Tetragonal LiLaW2Se8 from first principles

This crystal was modelled from LiLaW2O8 (I-4) by replacing O by Se.

Method
The geometry is from PBEsol (Quantum ESPRESSO, 50 Ry cutoff) under symmetry constraints. Single-point runs followed with the hybrid HSE06@PBE (GPAW) and r2SCAN (VASP). Values from the machine-learned potential PET-MAD-S 1.6 follow a separate relaxation.

Computing times, on virtual CPUs of a shared server
Method | k-points | One run
PBEsol (Quantum ESPRESSO) | 6×6×6 | 5.9 min on 8 CPUs
r2SCAN (VASP) | 6×6×6 | not given
HSE06@PBE (GPAW) | 3×3×3 | not given
PET-MAD-S 1.6 | n/a | under 1 s on 1 CPU
One run is the wall time to compute the 12-atom cell from scratch, at fixed geometry with those k-points, plus any analysis of its bands, orbitals and charges, which differs between methods.

A machine-learned potential finds that this structure, once disturbed, distorts and gains at least 28 meV per atom. Spin-orbit coupling is left out of the properties listed below, though the crystal holds W. In r2SCAN, the valence edge lies off the points of symmetry and was only roughly located, which at times puts the hole mass 10% or more off.

Structure
{"space_group": "I-4 (No. 82)", "abc_angstrom": [6.385, 6.385, 15.503], "angles": [90, 90, 90], "sites": [["Li", "2d", 0.5, 0, 0.25], ["Se", "8g", 0.274, 0.3579, 0.3298], ["Se", "8g", 0.3633, 0.2334, 0.0852], ["La", "2a", 0, 0, 0], ["W", "2c", 0, 0.5, 0.25], ["W", "2b", 0, 0, 0.5]]}

Li has 8 Se at 2.97 to 3.08 Å; La has 8 Se at 3.06 to 3.14 Å; W has 4 Se at 2.32 to 2.33 Å.

Properties
Band gap (eV): PBEsol gives 0.38, HSE06@PBE gives 1.17, r2SCAN gives 0.58
Formation energy (eV/atom): PBEsol gives −0.524
Volume per atom (Å³): PBEsol gives 26.33, PET-MAD-S 1.6 gives 27.11
Harmonic-mean electron mass (m_e): r2SCAN gives 0.867
Harmonic-mean hole mass (m_e): r2SCAN gives 1.02

In PBEsol the gap is nearly direct; the valence edge is mainly Se p; the conduction edge is mainly W d.

Stability
At 0 K, PET-MAD-S 1.6 finds it unstable, with imaginary vibration at the zone centre (down to 64i cm⁻¹).